Fe2Co3MnNi2 (Pmmm)

Fe2Co3MnNi2 was modelled from Fe2Co3PtNi2 (Pmmm; itself made from Ni3Fe by substitution) by replacing Pt by Mn.

How was it computed?
Quantum ESPRESSO relaxed the cell in PBEsol, with GBRV 1.5 ultrasoft PBEsol pseudopotentials, cutoffs of 45 Ry for the orbitals and 360 Ry for the density, and Gaussian smearing of 0.1 eV. That geometry also served for r2SCAN (VASP). A copy was also relaxed with the machine-learned potential PET-OMat-S.

Computing times, on virtual CPUs of a shared Intel Xeon (Granite Rapids) server
Method | k-points | One run
PBEsol (Quantum ESPRESSO) | 11×11×6 | 6.2 min on 16 CPUs
r2SCAN (VASP) | 11×11×6 | not given
PET-OMat-S | n/a | under 1 s on 1 CPU
One run is the wall time to compute the 8-atom cell from scratch, at fixed geometry with those k-points, plus any analysis of its bands, orbitals and charges, which differs between methods.

The formation energy's elemental references include antiferromagnetic fcc Mn. The spins were started parallel, and another order may lie lower.

What does the calculation predict?
Property | PBEsol | PET-OMat-S | r2SCAN
Formation energy (eV/atom) | 0.031 | 0.007 | n/a
Spin moment per atom (μB) | 1.77 | n/a | 1.93
Volume per atom (Å³) | 10.86 | 11.13 | n/a
Bulk modulus (GPa) | n/a | 125 | n/a

It has no band gap in PBEsol. r2SCAN in our DFT code has no result, as it relaxes the crystal to another structure.

What is known of its stability?
At 0 K, PET-OMat-S finds no imaginary vibration in a supercell of 32 atoms. In PBEsol it is unstable against its elements.

Where are the atoms?
The crystal is orthorhombic, Pmmm (No. 47), with a = 3.377 Å, b = 3.554 Å, c = 7.237 Å. Its sites are Fe 2q (0, 0, 0.262); Co 2t (1/2, 1/2, 0.256), 1d (1/2, 0, 1/2); Ni 1b (1/2, 0, 0), 1g (0, 1/2, 1/2); Mn 1e (0, 1/2, 0).